Computed properties of Ti5Co4Al (P4/mmm)

The starting structure is a calculated one from the Alexandria database (agm006032625).

PBEsol: plane-wave DFT (VASP), gave the structure
PET-OMat-S: machine-learned potential, relaxed for itself
r2SCAN: meta-GGA DFT (VASP), at the PBEsol geometry
mBEEF: meta-GGA DFT (VASP), at the PBEsol geometry

Computing times, on virtual CPUs of a shared Intel Xeon server
Method | k-points | One run
PBEsol (VASP) | 11×11×2 | not given
r2SCAN (VASP) | 11×11×2 | not given
mBEEF (VASP) | 11×11×2 | not given
PET-OMat-S | n/a | under 1 s on 1 CPU
PBEsol+DMFT (w2dynamics) | 12×12×2 | 13 min on 16 CPUs
One run is the wall time to compute the 10-atom cell from scratch, at fixed geometry with those k-points, plus any analysis of its bands, orbitals and charges, which differs between methods. DMFT's k-points and times are for primitive cells, which can have fewer atoms, and one run covers its bands and all the iterations of its loop.

mBEEF is a meta-GGA that was fitted to molecules, solids and adsorption together. The density of states is a broadened average over interpolated bands, and can be 20% or more from the value at the Fermi level itself. The spins were started parallel, and another order may lie lower.

Property | Method and value
Formation energy (eV/atom) | PBEsol gives −0.399, PET-OMat-S gives −0.383
Spin moment per atom (μB) | PBEsol gives 0.21, r2SCAN gives 0.39, mBEEF gives 0.41
Volume per atom (Å³) | PBEsol gives 13.32, PET-OMat-S gives 13.86
Bulk modulus (GPa) | PET-OMat-S gives 142
Density of states at E_F (states/eV per atom) | PBEsol gives 1.02, r2SCAN gives 0.70, mBEEF gives 0.66

It has no band gap in PBEsol, and the states at the Fermi level are mainly Ti d and Co d. With 14×14×3 k-points in place of 11×11×2, PBEsol converged to another spin state. Dynamical mean-field theory (PBEsol+DMFT in w2dynamics; U = 7.3 eV and J = 0.88 eV on Co d; U = 3.7 eV and J = 0.57 eV on Ti d) describes the paramagnet at 600 K. Such results depend on U and J. The paramagnet is a Fermi liquid. It has a mass enhancement of 1.5 and no large unscreened d moment.

At 0 K, PET-OMat-S finds no imaginary vibration in a supercell of 40 atoms.

Tetragonal, P4/mmm (No. 123), with a = 2.874 Å, c = 16.129 Å
Al 1d (1/2, 1/2, 1/2)
Ti 1a (0, 0, 0), 2g (0, 0, 0.1870), 2g (0, 0, 0.3760)
Co 2h (1/2, 1/2, 0.0934), 2h (1/2, 1/2, 0.2761)